Relaxed structures: CaAl2Se4

One point defect at a time was put into CaAl2Se4: Al-on-Se antisite (site 2 of 2); Al interstitial. The perfect cell has 28 atoms. Its lattice was held, and the atoms relaxed.

A neutral Al-on-Se antisite (site 2 of 2) in CaAl2Se4 (Cccm), 28-atom cell, spin-polarized, relaxed in r2SCAN:
28
Lattice="6.2258 0 0 0 -10.6901 0 -3.1129 -5.345 -10.6931" pbc="T T T"
Al -1.531 -5.801 -10.667
Se -1.369 -9.634 -10.607
Al 0.141 -7.67 -10.633
Se 1.467 -11.671 -10.537
Al -3.045 -7.878 -10.519
Se -1.509 -14.35 -9.183
Se 1.584 -8.098 -8.723
Ca 0.095 -10.492 -8.012
Ca 2.741 -5.533 -7.888
Se 1.531 -13.437 -7.232
Se -1.576 -7.951 -7.118
Se -1.462 -11.585 -5.552
Al 3.089 -13.277 -5.411
Al 0.004 -2.829 -5.378
Se 1.424 -9.808 -5.321
Al 3.095 -8.104 -5.294
Al -0.039 -7.87 -5.291
Se 4.54 -4.501 -5.293
Se 1.627 -6.176 -5.221
Se 1.57 -2.598 -3.561
Se 4.638 -8.025 -3.479
Ca -0.174 -10.785 -2.844
Ca 3.135 -5.154 -2.531
Se 1.518 -7.73 -1.877
Se 4.81 -2.729 -1.759
Se 4.746 -9.96 -0.277
Al 3.146 -8.216 -0.233
Al -0.018 -8.08 -0.098

A neutral Al-on-Se antisite (site 2 of 2) in CaAl2Se4 (Cccm), 28-atom cell, spin-polarized, relaxed in PBEsol:
28
Lattice="6.1947 0 0 0 -10.4887 0 -3.0973 -5.2444 -10.5062" pbc="T T T"
Al -1.505 -5.63 -10.465
Se 1.447 -11.421 -10.398
Se -1.36 -9.509 -10.439
Al 0.147 -7.533 -10.443
Al -3.017 -7.73 -10.323
Se -1.486 -14.01 -8.936
Se 1.579 -7.985 -8.521
Ca 0.073 -10.358 -7.888
Ca 2.703 -5.407 -7.773
Se 1.517 -13.146 -7.134
Se -1.567 -7.786 -7.061
Se -1.452 -11.305 -5.428
Al 3.07 -13.003 -5.297
Al 0.005 -2.768 -5.255
Se 1.409 -9.662 -5.247
Al 3.073 -7.946 -5.231
Al -0.044 -7.708 -5.214
Se 4.508 -4.452 -5.213
Se 1.614 -5.997 -5.121
Se 4.599 -7.865 -3.384
Se 1.57 -2.538 -3.426
Ca -0.143 -10.541 -2.78
Ca 3.14 -5.089 -2.508
Se 1.488 -7.656 -1.922
Se 4.799 -2.677 -1.767
Al 3.125 -8.095 -0.259
Se 4.731 -9.859 -0.216
Al -0.014 -7.938 -0.086

A neutral Al interstitial in CaAl2Se4 (Cccm), 28-atom cell, spin-polarized, relaxed in r2SCAN:
{"group": "I222", "cell": {"a": 6.226, "b": 10.69, "c": 21.386}, "sites": [["Al", "2d", 0, 0.5, 0], ["Al", "8k", 0.0004, 0.2573, 0.873], ["Al", "8k", 0.0016, 0.2634, 0.3734], ["Ca", "2a", 0, 0, 0], ["Ca", "2c", 0, 0, 0.5], ["Ca", "4i", 0, 0, 0.2494], ["Se", "8k", 0.2324, 0.0826, 0.6273], ["Se", "8k", 0.2336, 0.0778, 0.1259], ["Se", "8k", 0.2491, 0.2433, 0.9589], ["Se", "8k", 0.2499, 0.2502, 0.2883]]}

A neutral Al interstitial in CaAl2Se4 (Cccm), 28-atom cell, spin-polarized, relaxed in PBEsol:
{"group": "I222", "cell": {"a": 6.195, "b": 10.489, "c": 21.012}, "sites": [["Al", "2d", 0, 0.5, 0], ["Al", "8k", 0.0011, 0.2586, 0.8731], ["Al", "8k", 0.0012, 0.2634, 0.3738], ["Ca", "2a", 0, 0, 0], ["Ca", "2c", 0, 0, 0.5], ["Ca", "4i", 0, 0, 0.2494], ["Se", "8k", 0.232, 0.0734, 0.1253], ["Se", "8k", 0.2328, 0.0767, 0.6259], ["Se", "8k", 0.249, 0.2469, 0.9617], ["Se", "8k", 0.2493, 0.25, 0.2861]]}
